Relaxed structures: SnSi9

In SnSi9, every Sn atom was replaced by C or Ge. Each began in the structure of SnSi9, and the atoms and the lattice relaxed within its symmetry.

SnSi9 (Cm), relaxed in SCAN (VASP):
{"group": "Cm", "cell": {"a": 12.973, "b": 3.911, "c": 9.594, "beta": 119.34}, "sites": [["Si", "2a", 0.0043, 0, 0.2536], ["Si", "2a", 0.0856, 0.5, 0.8748], ["Si", "2a", 0.0956, 0.5, 0.6382], ["Si", "2a", 0.2042, 0, 0.322], ["Si", "2a", 0.2972, 0.5, 0.704], ["Si", "2a", 0.3032, 0.5, 0.4619], ["Si", "2a", 0.3963, 0, 0.8466], ["Si", "2a", 0.4158, 0, 0.1037], ["Si", "2a", 0.4968, 0.5, 0.4947], ["Sn", "2a", 0.2009, 0, 0.0506]]}

GeSi9 (Cm), relaxed in SCAN (VASP):
{"group": "Cm", "cell": {"a": 12.782, "b": 3.855, "c": 9.441, "beta": 119.51}, "sites": [["Ge", "2a", 0.2, 0, 0.0499], ["Si", "2a", 0.0007, 0, 0.2507], ["Si", "2a", 0.0968, 0.5, 0.8946], ["Si", "2a", 0.0993, 0.5, 0.6478], ["Si", "2a", 0.2008, 0, 0.3048], ["Si", "2a", 0.2996, 0.5, 0.7009], ["Si", "2a", 0.3008, 0.5, 0.4524], ["Si", "2a", 0.3992, 0, 0.8492], ["Si", "2a", 0.4033, 0, 0.1005], ["Si", "2a", 0.4994, 0.5, 0.499]]}

GeSi9 (Cm), held on the lattice of SnSi9, relaxed in PBE (GPAW):
{"group": "Cm", "cell": {"a": 13.084, "b": 3.947, "c": 9.674, "beta": 119.36}, "sites": [["Ge", "2a", 0.2001, 0, 0.0498], ["Si", "2a", 0.001, 0, 0.251], ["Si", "2a", 0.0967, 0.5, 0.8942], ["Si", "2a", 0.099, 0.5, 0.6475], ["Si", "2a", 0.2009, 0, 0.3052], ["Si", "2a", 0.2994, 0.5, 0.7008], ["Si", "2a", 0.3006, 0.5, 0.4526], ["Si", "2a", 0.3992, 0, 0.8491], ["Si", "2a", 0.4039, 0, 0.1009], ["Si", "2a", 0.4993, 0.5, 0.499]]}
